Relaxed structures: MgLaNi2As2

In MgLaNi2As2, every As atom was replaced by Sb or Bi. Each began in the structure of MgLaNi2As2, and the atoms and the lattice relaxed within its symmetry.

MgLaNi2As2 (P-3m1), relaxed in PBEsol (VASP):
{"group": "P-3m1", "cell": {"a": 4.109, "c": 6.934}, "sites": [["As", "2d", "1/3", "2/3", 0.7199], ["La", "1a", 0, 0, 0], ["Mg", "1b", 0, 0, 0.5], ["Ni", "2d", "1/3", "2/3", 0.3333]]}

MgLaNi2As2 (P-3m1), relaxed in SCAN (VASP):
{"group": "P-3m1", "cell": {"a": 4.106, "c": 6.991}, "sites": [["As", "2d", "1/3", "2/3", 0.7159], ["La", "1a", 0, 0, 0], ["Mg", "1b", 0, 0, 0.5], ["Ni", "2d", "1/3", "2/3", 0.3344]]}

MgLaNi2As2 (P-3m1), relaxed in mBEEF (VASP):
{"group": "P-3m1", "cell": {"a": 4.107, "c": 6.961}, "sites": [["As", "2d", "1/3", "2/3", 0.7169], ["La", "1a", 0, 0, 0], ["Mg", "1b", 0, 0, 0.5], ["Ni", "2d", "1/3", "2/3", 0.3363]]}

MgLaNi2As2 (P-3m1), relaxed in HSE06 (VASP):
{"group": "P-3m1", "cell": {"a": 4.137, "c": 6.931}, "sites": [["As", "2d", "1/3", "2/3", 0.7172], ["La", "1a", 0, 0, 0], ["Mg", "1b", 0, 0, 0.5], ["Ni", "2d", "1/3", "2/3", 0.335]]}

MgLaNi2Sb2 (P-3m1), relaxed in r2SCAN (VASP):
{"group": "P-3m1", "cell": {"a": 4.367, "c": 7.344}, "sites": [["La", "1a", 0, 0, 0], ["Mg", "1b", 0, 0, 0.5], ["Ni", "2d", "1/3", "2/3", 0.3481], ["Sb", "2d", "1/3", "2/3", 0.7206]]}

MgLaNi2Sb2 (P-3m1), relaxed in SCAN (VASP):
{"group": "P-3m1", "cell": {"a": 4.344, "c": 7.286}, "sites": [["La", "1a", 0, 0, 0], ["Mg", "1b", 0, 0, 0.5], ["Ni", "2d", "1/3", "2/3", 0.3457], ["Sb", "2d", "1/3", "2/3", 0.7185]]}

MgLaNi2Sb2 (P-3m1), relaxed in mBEEF (VASP):
{"group": "P-3m1", "cell": {"a": 4.333, "c": 7.284}, "sites": [["La", "1a", 0, 0, 0], ["Mg", "1b", 0, 0, 0.5], ["Ni", "2d", "1/3", "2/3", 0.3506], ["Sb", "2d", "1/3", "2/3", 0.7204]]}

MgLaNi2Sb2 (P-3m1), relaxed in HSE06 (VASP):
{"group": "P-3m1", "cell": {"a": 4.369, "c": 7.246}, "sites": [["La", "1a", 0, 0, 0], ["Mg", "1b", 0, 0, 0.5], ["Ni", "2d", "1/3", "2/3", 0.3435], ["Sb", "2d", "1/3", "2/3", 0.7199]]}

MgLaNi2Bi2 (P-3m1), relaxed in r2SCAN (VASP):
{"group": "P-3m1", "cell": {"a": 4.475, "c": 7.458}, "sites": [["Bi", "2d", "1/3", "2/3", 0.7276], ["La", "1a", 0, 0, 0], ["Mg", "1b", 0, 0, 0.5], ["Ni", "2d", "1/3", "2/3", 0.353]]}

MgLaNi2Bi2 (P-3m1), relaxed in PBEsol (VASP):
{"group": "P-3m1", "cell": {"a": 4.458, "c": 7.307}, "sites": [["Bi", "2d", "1/3", "2/3", 0.7295], ["La", "1a", 0, 0, 0], ["Mg", "1b", 0, 0, 0.5], ["Ni", "2d", "1/3", "2/3", 0.3473]]}

MgLaNi2Bi2 (P-3m1), relaxed in SCAN (VASP):
{"group": "P-3m1", "cell": {"a": 4.46, "c": 7.41}, "sites": [["Bi", "2d", "1/3", "2/3", 0.7254], ["La", "1a", 0, 0, 0], ["Mg", "1b", 0, 0, 0.5], ["Ni", "2d", "1/3", "2/3", 0.3477]]}

MgLaNi2Bi2 (P-3m1), relaxed in mBEEF (VASP):
{"group": "P-3m1", "cell": {"a": 4.447, "c": 7.401}, "sites": [["Bi", "2d", "1/3", "2/3", 0.7257], ["La", "1a", 0, 0, 0], ["Mg", "1b", 0, 0, 0.5], ["Ni", "2d", "1/3", "2/3", 0.3485]]}

MgLaNi2Bi2 (P-3m1), relaxed in HSE06 (VASP):
{"group": "P-3m1", "cell": {"a": 4.483, "c": 7.328}, "sites": [["Bi", "2d", "1/3", "2/3", 0.7259], ["La", "1a", 0, 0, 0], ["Mg", "1b", 0, 0, 0.5], ["Ni", "2d", "1/3", "2/3", 0.3435]]}

MgLaNi2Sb2 (P-3m1), held on the lattice of MgLaNi2As2, relaxed in r2SCAN (VASP):
{"group": "P-3m1", "cell": {"a": 4.123, "c": 7.048}, "sites": [["La", "1a", 0, 0, 0], ["Mg", "1b", 0, 0, 0.5], ["Ni", "2d", "1/3", "2/3", 0.357], ["Sb", "2d", "1/3", "2/3", 0.7278]]}

MgLaNi2Sb2 (P-3m1), held on the lattice of MgLaNi2As2, relaxed in PBEsol (VASP):
{"group": "P-3m1", "cell": {"a": 4.109, "c": 6.934}, "sites": [["La", "1a", 0, 0, 0], ["Mg", "1b", 0, 0, 0.5], ["Ni", "2d", "1/3", "2/3", 0.3512], ["Sb", "2d", "1/3", "2/3", 0.7295]]}

MgLaNi2Sb2 (P-3m1), held on the lattice of MgLaNi2As2, relaxed in SCAN (VASP):
{"group": "P-3m1", "cell": {"a": 4.105, "c": 6.993}, "sites": [["La", "1a", 0, 0, 0], ["Mg", "1b", 0, 0, 0.5], ["Ni", "2d", "1/3", "2/3", 0.3568], ["Sb", "2d", "1/3", "2/3", 0.7272]]}

MgLaNi2Sb2 (P-3m1), held on the lattice of MgLaNi2As2, relaxed in mBEEF (VASP):
{"group": "P-3m1", "cell": {"a": 4.107, "c": 6.956}, "sites": [["La", "1a", 0, 0, 0], ["Mg", "1b", 0, 0, 0.5], ["Ni", "2d", "1/3", "2/3", 0.3474], ["Sb", "2d", "1/3", "2/3", 0.726]]}

MgLaNi2Sb2 (P-3m1), held on the lattice of MgLaNi2As2, relaxed in HSE06 (VASP):
{"group": "P-3m1", "cell": {"a": 4.137, "c": 6.932}, "sites": [["La", "1a", 0, 0, 0], ["Mg", "1b", 0, 0, 0.5], ["Ni", "2d", "1/3", "2/3", 0.344], ["Sb", "2d", "1/3", "2/3", 0.7245]]}
